ScIrSb (P-62m)

This crystal was modelled from ScIrP (P-62m) by replacing P by Sb.

Method
PBEsol: plane-wave DFT, gave the structure
PET-MAD-S 1.6: machine-learned potential, relaxed for itself
r2SCAN: meta-GGA DFT, relaxed for itself

Computing times, on virtual CPUs of a shared Intel Xeon (Granite Rapids) server
Method | k-points | One run
PBEsol | 6×6×8 | 94 s on 1 CPU
r2SCAN | 6×6×8 | 63 s on 1 CPU
PET-MAD-S 1.6 | n/a | under 1 s on 1 CPU
One run is the wall time to compute the 9-atom cell from scratch, at fixed geometry with those k-points, plus any analysis of its bands, orbitals and charges, which differs between methods.

A machine-learned potential finds that this structure, once disturbed, distorts and gains at least 24 meV per atom. The density of states is a broadened average over interpolated bands, and can be 20% or more from the value at the Fermi level itself.

Properties
Property | Method and value
Formation energy (eV/atom) | PBEsol gives −0.761, PET-MAD-S 1.6 gives −0.823, r2SCAN gives −0.838
Volume per atom (Å³) | PBEsol gives 18.61, PET-MAD-S 1.6 gives 18.96, r2SCAN gives 18.96
Bulk modulus (GPa) | PBEsol gives 159, PET-MAD-S 1.6 gives 135
Density of states at E_F (states/eV per atom) | PBEsol gives 0.57, r2SCAN gives 0.49
Shear modulus (GPa) | PBEsol gives 55, PET-MAD-S 1.6 gives 40
Debye temperature from elasticity (K) | PBEsol gives 287, PET-MAD-S 1.6 gives 246
Highest phonon at Γ (cm⁻¹) | PBEsol gives 258, PET-MAD-S 1.6 gives 248, r2SCAN gives 258

It has no band gap in PBEsol, and the states at the Fermi level are mainly Sc d and Ir d.

Stability
At 0 K, PBEsol finds it unstable, with imaginary vibration at the zone centre (down to 55i cm⁻¹).

Structure
The crystal is hexagonal, P-62m (No. 189), with a = 6.756 Å, c = 4.237 Å. Its sites are Sb 2c (1/3, 2/3, 0), 1b (0, 0, 1/2); Sc 3g (0, 0.4342, 1/2); Ir 3f (0, 0.7575, 0).